Relaxed structures: CaMgSn

In CaMgSn, every Sn atom was replaced by Si or Ge. Each began in the structure of CaMgSn, and the atoms and the lattice relaxed within its symmetry.

CaMgSn (P63mc), relaxed in r2SCAN:
{"group": "P6_3mc", "cell": {"a": 4.901, "c": 7.714}, "sites": [["Ca", "2a", 0, 0, 0.4992], ["Mg", "2b", "1/3", "2/3", 0.2096], ["Sn", "2b", "1/3", "2/3", 0.7926]]}

CaMgSi (P63mc), relaxed in r2SCAN:
{"group": "P6_3mc", "cell": {"a": 4.604, "c": 7.47}, "sites": [["Ca", "2a", 0, 0, 0.4933], ["Mg", "2b", "1/3", "2/3", 0.2157], ["Si", "2b", "1/3", "2/3", 0.7925]]}

CaMgGe (P63mc), relaxed in r2SCAN:
{"group": "P6_3mc", "cell": {"a": 4.62, "c": 7.553}, "sites": [["Ca", "2a", 0, 0, 0.4914], ["Ge", "2b", "1/3", "2/3", 0.7946], ["Mg", "2b", "1/3", "2/3", 0.2155]]}

CaMgGe (P63mc), held on the lattice of CaMgSn, relaxed in PBEsol:
{"group": "P6_3mc", "cell": {"a": 4.888, "c": 7.516}, "sites": [["Ca", "2a", 0, 0, 0.4881], ["Ge", "2b", "1/3", "2/3", 0.8008], ["Mg", "2b", "1/3", "2/3", 0.2126]]}

CaMgGe (P63mc), held on the lattice of CaMgSn, relaxed in r2SCAN:
{"group": "P6_3mc", "cell": {"a": 4.901, "c": 7.714}, "sites": [["Ca", "2a", 0, 0, 0.4852], ["Ge", "2b", "1/3", "2/3", 0.8055], ["Mg", "2b", "1/3", "2/3", 0.2108]]}
